Orthorhombic Ba2SnO4 from first principles

Ba2SnO4 was built from Sr2PbO4 (Pbam) by replacing Sr by Ba, then replacing Pb by Sn.

VASP relaxed the cell in PBE, with PBE PAW potentials (O, Sn_d, Ba_sv_GW), a 520 eV cutoff, Gaussian smearing of 0.02 eV. A copy was also relaxed with the machine-learned potential MACE-MPA-0.

Computing times, on virtual CPUs of a shared server
Method | k-points | One run
PBE (VASP) | 4×2×7 | 3.1 min on 2 CPUs
MACE-MPA-0 | n/a | under 1 s on 1 CPU
One run is the wall time to compute the 14-atom cell from scratch, at fixed geometry with those k-points, plus any analysis of its bands, orbitals and charges, which differs between methods.

In PBE, the valence edge lies off the points of symmetry and was only roughly located, which at times puts the hole mass 10% or more off.

{"space_group": "Pbam (No. 55)", "abc_angstrom": [6.493, 10.668, 3.502], "angles": [90, 90, 90], "sites": [["O", "4g", 0.376, 0.3225, 0], ["O", "4h", 0.2016, 0.0506, 0.5], ["Ba", "4h", 0.0665, 0.3224, 0.5], ["Sn", "2a", 0, 0, 0]]}

Ba has 7 O at 2.64 to 3.03 Å; Sn has 6 O at 2.06 to 2.25 Å.

Property | Method and value
Band gap (eV) | PBE gives 1.98
Formation energy (eV/atom) | PBE gives −2.255, MACE-MPA-0 gives −2.346
Volume per atom (Å³) | PBE gives 17.33, MACE-MPA-0 gives 17.69
Mean static permittivity | PBE gives 17.3
Bulk modulus (GPa) | PBE gives 89, MACE-MPA-0 gives 79
Harmonic-mean electron mass (m_e) | PBE gives 0.390
Harmonic-mean hole mass (m_e) | PBE gives 1.65
Long-wavelength refractive index | PBE gives 2.09
Shear modulus (GPa) | PBE gives 35, MACE-MPA-0 gives 36
Debye temperature from elasticity (K) | PBE gives 306, MACE-MPA-0 gives 308

In PBE the gap is indirect; the valence edge is mainly O p.

A sample of this composition has been made, with a cell that fits I4/mmm (Kennedy, 1997).

At 0 K, PBE finds no imaginary vibration at the zone centre.